Relaxed structures: Ni2P

One point defect at a time was put into Ni2P: P-on-Ni antisite (11-fold site); Ni vacancy (4-fold site). The perfect cell has 27 atoms. Its lattice was held, and the atoms relaxed.

A neutral P-on-Ni antisite (11-fold site) in Ni2P (P-62m), 27-atom cell, relaxed in PBEsol (VASP):
27
Lattice="5.8152 0 3.3081 -2.9076 5.0361 3.3081 -2.9076 -5.0361 3.3081" pbc="T T T"
P 0.037 0 1.653
P -0.033 -3.312 3.268
Ni -0.783 -1.282 3.291
Ni -0.783 1.282 3.291
P -0.033 3.312 3.268
P 2.846 -1.684 3.39
Ni 1.441 0 3.426
P 2.846 1.684 3.39
Ni -2.37 0 4.944
Ni 3.513 0 4.936
Ni -1.771 -3 4.97
Ni 1.038 -2.057 4.999
P -0.103 0 4.99
Ni 1.038 2.057 4.999
Ni -1.771 3 4.97
Ni 1.551 0 6.484
Ni 2.147 -3.762 6.554
P 2.905 -1.706 6.552
P 2.905 1.706 6.552
Ni 2.147 3.762 6.554
Ni -0.782 -1.281 6.707
Ni -4.269 0 6.668
Ni -0.782 1.281 6.707
Ni 1.218 -2.04 8.223
Ni 1.218 2.04 8.223
P -2.034 0 8.294
P 0.294 0 8.253

A neutral Ni vacancy (4-fold site) in Ni2P (P-62m), 27-atom cell, relaxed in PBEsol (VASP):
26
Lattice="5.8152 0 3.3081 -2.9076 5.0361 3.3081 -2.9076 -5.0361 3.3081" pbc="T T T"
P -0.02 -0.035 1.691
P -0.037 -3.258 3.317
P -2.803 -1.66 3.317
Ni 1.5 -0.007 3.31
Ni -0.756 1.296 3.31
P 2.922 1.677 3.326
P -0.008 3.369 3.326
Ni -1.711 -2.964 4.937
Ni 1.04 -2.052 4.939
Ni -2.297 -0.125 4.939
P -0.032 -0.056 4.922
Ni 3.526 -0.107 4.984
Ni 1.157 2.005 4.96
Ni -1.856 3 4.984
Ni 2.178 -3.7 6.637
Ni -0.751 -1.301 6.642
Ni -4.293 0.036 6.637
Ni 1.518 -0.007 6.591
Ni -0.766 1.311 6.591
P 2.91 1.67 6.596
P -0.008 3.355 6.596
Ni 2.163 3.746 6.594
Ni 1.171 -1.987 8.269
Ni -2.306 0.021 8.269
P 0.026 0.045 8.266
Ni 1.197 2.073 8.297
